LaScLu2O6 (P3m1)

LaScLu2O6 was modelled from LaYO3 (P3m1; itself made from La2O3 by substitution) by replacing Y by Lu, then making a 1 + 1 superlattice of La and Sc (0001) planes (on the ordered crystal's own axes).

The geometry is from PBE (VASP, 520 eV cutoff) under symmetry constraints. Single-point runs followed with the hybrid PBEsol0 (VASP) and r2SCAN (GPAW). Values from the machine-learned potential MACE-MPA-0 follow a separate relaxation.

Computing times, on virtual CPUs of a shared server
Method | k-points | One run
PBE (VASP) | 8×8×2 | not given
r2SCAN (GPAW) | 8×8×2 | 35 min on 8 CPUs
PBEsol0 (VASP) | 5×5×1 | not given
MACE-MPA-0 | n/a | under 1 s on 1 CPU
One run is the wall time to compute the 10-atom cell from scratch, at fixed geometry with those k-points, plus any analysis of its bands, orbitals and charges, which differs between methods.

A machine-learned potential finds that this structure, once disturbed, distorts and gains at least 22 meV per atom. The PBEsol0 k-mesh misses a band edge, which was reached by a step of 0.12 eV along the PBE bands. PBE (VASP): With the Lu_3 pseudopotential, Lu's bonds to O and F come out up to about 1% shorter than in all-electron runs with the same functional, and volumes up to 4% smaller.

Property | Method and value
Band gap (eV) | PBE gives 3.57, PBEsol0 gives 5.92, r2SCAN gives 3.89
Formation energy (eV/atom) | PBE gives −3.455, MACE-MPA-0 gives −3.603
Volume per atom (Å³) | PBE gives 13.29, MACE-MPA-0 gives 13.26
Harmonic-mean electron mass (m_e) | PBE gives 1.619
Harmonic-mean hole mass (m_e) | PBE gives 1.37

In PBE the gap is indirect; the valence edge is mainly O p; the conduction edge is mainly Sc d.

At 0 K, MACE-MPA-0 finds it unstable against strain.

The crystal is trigonal (P3m1). Its primitive cell in extended XYZ format, in Å:
10
Lattice="3.636 0 0 -1.818 3.1488 0 0 0 11.6102" pbc="T T T"
O 0 0 1.948
O 0 0 8.051
O 0 2.099 3.596
O 0 2.099 9.784
O 1.818 1.05 5.605
O 1.818 1.05 0.138
Lu 0 0 4.139
Lu 0 0 10.329
Sc 0 2.099 1.448
La 0 2.099 7.208

La has 7 O at 2.26 to 2.64 Å; Lu has 7 O at 2.17 to 2.56 Å; Sc has 7 O at 2.15 to 2.47 Å.